Relaxed structures: PdNi3B2

In PdNi3B2, a fraction x of the Pd atoms was replaced by Pt. Every composition used one cell of 12 atoms with 2 of these sites, and the atoms and the lattice relaxed.

PdPtNi6B4 (Amm2), relaxed in PBEsol (VASP):
{"group": "Amm2", "cell": {"a": 4.395, "b": 7.164, "c": 7.152}, "sites": [["B", "8f", 0.2502, 0.25, 0.7565], ["Ni", "2a", 0, 0, 0.3236], ["Ni", "2b", 0.5, 0, 0.8245], ["Ni", "4d", 0, 0.1721, 0.9977], ["Ni", "4e", 0.5, 0.1718, 0.5005], ["Pd", "2a", 0, 0, 0.664], ["Pt", "2b", 0.5, 0, 0.1654]]}

PtNi3B2 (Fmm2), relaxed in r2SCAN (VASP):
{"group": "Fmm2", "cell": {"a": 4.425, "b": 7.168, "c": 7.226}, "sites": [["B", "8b", 0.25, 0.25, 0.2428], ["Ni", "4a", 0, 0, 0.6753], ["Ni", "8c", 0, 0.1726, 0.0021], ["Pt", "4a", 0, 0, 0.3349]]}

PtNi3B2 (Fmm2), relaxed in PBEsol (VASP):
{"group": "Fmm2", "cell": {"a": 4.411, "b": 7.144, "c": 7.203}, "sites": [["B", "8b", 0.25, 0.25, 0.2434], ["Ni", "4a", 0, 0, 0.6749], ["Ni", "8c", 0, 0.1722, 0.0016], ["Pt", "4a", 0, 0, 0.335]]}
